Al3PAs2 (P63mc)

This crystal was derived from Ga3PAs2 (P63mc; itself made from GaAs by substitution) by replacing Ga by Al.

The geometry is from PBEsol (VASP, 450 eV cutoff) under symmetry constraints. Single-point runs followed with the hybrid PBE0@PBE (GPAW) and LAK (VASP). Values from the machine-learned potential PET-OMat-S+D3(BJ) follow a separate relaxation.

Computing times, on virtual CPUs of a shared server
Method | k-points | One run
PBEsol (VASP) | 7×7×1 | not given
LAK (VASP) | 7×7×1 | not given
PBE0@PBE (GPAW) | 4×4×1 | 57 s on 2 CPUs
PET-OMat-S+D3(BJ) | n/a | under 1 s on 1 CPU
One run is the wall time to compute the 12-atom cell from scratch, at fixed geometry with those k-points, plus any analysis of its bands, orbitals and charges, which differs between methods.

The formation energy's elemental references include orthorhombic P.

data_Al3PAs2
_symmetry_space_group_name_H-M 'P63mc'
_symmetry_Int_Tables_number 186
_cell_length_a 3.958
_cell_length_b 3.958
_cell_length_c 19.521
_cell_angle_alpha 90
_cell_angle_beta 90
_cell_angle_gamma 120
loop_
_atom_site_label
_atom_site_fract_x
_atom_site_fract_y
_atom_site_fract_z
P1 0.6667 0.3333 0.2919
Al1 0.3333 0.6667 0.3299
Al2 0.6667 0.3333 0.17
Al3 0.6667 0.3333 0.4999
As1 0.3333 0.6667 0.1261
As2 0.3333 0.6667 0.4562

Band gap (eV): PBEsol gives 1.53, PBE0@PBE gives 3.00, LAK gives 2.29
Formation energy (eV/atom): PBEsol gives −0.468, PET-OMat-S+D3(BJ) gives −0.455
Volume per atom (Å³): PBEsol gives 22.07, PET-OMat-S+D3(BJ) gives 21.90
Bulk modulus (GPa): PET-OMat-S+D3(BJ) gives 78
Harmonic-mean electron mass (m_e): PBEsol gives 0.382
Harmonic-mean hole mass (m_e): PBEsol gives 0.32

In PBEsol the gap is indirect; the valence edge is mainly As p.

At 0 K, PET-OMat-S+D3(BJ) finds no imaginary vibration in a supercell of 48 atoms.